Computed properties of MgSc5Ni4 (P4/mmm)

The starting structure is a calculated one from the Alexandria database (agm003644315).

Structure relaxed by r2SCAN in our DFT code. Also run on that structure: the hybrid HSE06 (our DFT code). Relaxed separately: PBEsol (our DFT code) and the machine-learned potential MACE-MPA-0.

Computing times, on virtual CPUs of a shared AMD EPYC server
Method | k-points | One run
r2SCAN (our DFT code) | 10×10×2 | 56 s on 1 CPU
r2SCAN (VASP) | 10×10×2 | not given
PBEsol (our DFT code) | 10×10×2 | 41 s on 1 CPU
r2SCAN (our DFT code, second run) | 10×10×2 | 35 s on 1 CPU
HSE06 (our DFT code) | 10×10×2 | 96 s on 6 CPUs
MACE-MPA-0 | n/a | under 1 s on 1 CPU
One run is the wall time to compute the 10-atom cell from scratch, at fixed geometry with those k-points, plus any analysis of its bands, orbitals and charges, which differs between methods.

The properties listed below are for a state with no moment on Ni. HSE06 tends to make a metal's bands too wide and its moments too large, so a GGA is often nearer to measurement. The density of states is a broadened average over interpolated bands, and can be 20% or more from the value at the Fermi level itself.

Formation energy (eV/atom): r2SCAN gives −0.401, PBEsol gives −0.409, MACE-MPA-0 gives −0.413
Volume per atom (Å³): r2SCAN gives 17.20, PBEsol gives 16.80, MACE-MPA-0 gives 17.48
Bulk modulus (GPa): PBEsol gives 87, MACE-MPA-0 gives 80
Density of states at E_F (states/eV per atom): r2SCAN gives 0.69, HSE06 gives 0.53, PBEsol gives 0.74
Shear modulus (GPa): PBEsol gives 42, MACE-MPA-0 gives 38
Debye temperature from elasticity (K): PBEsol gives 386, MACE-MPA-0 gives 368
Highest phonon at Γ (cm⁻¹): PBEsol gives 299, MACE-MPA-0 gives 241

It has no band gap in r2SCAN, and the states at the Fermi level are mainly Sc d and Ni d. It has none in HSE06 either.

At 0 K, PBEsol finds no imaginary vibration at the zone centre.

The crystal is tetragonal (P4/mmm). Its primitive cell in POSCAR format:
MgSc5Ni4
1.0
3.18 0 0
0 3.18 0
0 0 17.0132
Mg Sc Ni
1 5 4
Direct
0.5 0.5 0.5
0 0 0
0 0 0.1823
0 0 0.8177
0 0 0.3618
0 0 0.6382
0.5 0.5 0.0912
0.5 0.5 0.9088
0.5 0.5 0.2754
0.5 0.5 0.7246